Computed properties of In8WSSe6 (P3m1)

This crystal was built from In8TeSSe6 (P3m1; itself made from InSe by substitution) by replacing Te by W.

How was it computed?
The geometry is from r2SCAN+rVV10 (our DFT code, 500 eV cutoff) under symmetry constraints. Values from rVV10 (our DFT code) follow a separate relaxation.

Computing times, on virtual CPUs of a shared Intel Xeon (Granite Rapids) server
Method | k-points | One run
r2SCAN+rVV10 (our DFT code) | 9×9×1 | 2.4 min on 4 CPUs
r2SCAN+rVV10 (VASP) | 9×9×1 | not given
rVV10 (our DFT code) | 9×9×1 | 2.3 min on 2 CPUs
HSE06 (our DFT code) | 5×5×1 | 1.9 min on 12 CPUs
One run is the wall time to compute the 16-atom cell from scratch, at fixed geometry with those k-points, plus any analysis of its bands, orbitals and charges, which differs between methods.

An atom moved by 1.2 Å as the cell relaxed, so its bonds may not be those that it was built with. A machine-learned potential finds that this structure, once disturbed, distorts and gains at least 7 meV per atom. The formation energy's elemental references include the S8 molecule. The density of states is a broadened average over interpolated bands, and can be 20% or more from the value at the Fermi level itself.

What does the calculation predict?
Property | Method and value
Formation energy (eV/atom) | r2SCAN+rVV10 gives −0.332, rVV10 gives −0.196
Volume per atom (Å³) | r2SCAN+rVV10 gives 27.97, rVV10 gives 29.39
Density of states within 0.4 eV of E_F (states/eV per atom) | r2SCAN+rVV10 gives 0.23, rVV10 gives 0.32

It has no band gap in r2SCAN+rVV10.

Where are the atoms?
data_In8WSSe6
_symmetry_space_group_name_H-M 'P3m1'
_symmetry_Int_Tables_number 156
_cell_length_a 3.969
_cell_length_b 3.969
_cell_length_c 32.795
_cell_angle_alpha 90
_cell_angle_beta 90
_cell_angle_gamma 120
loop_
_atom_site_label
_atom_site_fract_x
_atom_site_fract_y
_atom_site_fract_z
S1 0 0 0.4438
Se1 0 0 0.2663
Se2 0.3333 0.6667 0.0549
Se3 0 0 0.7962
Se4 0.3333 0.6667 0.5365
Se5 0.3333 0.6667 0.7003
Se6 0 0 0.9601
In1 0 0 0.1799
In2 0.3333 0.6667 0.4101
In3 0.3333 0.6667 0.3246
In4 0 0 0.0947
In5 0 0 0.661
In6 0.3333 0.6667 0.9208
In7 0.3333 0.6667 0.8359
In8 0 0 0.5761
W1 0.3333 0.6667 0.2387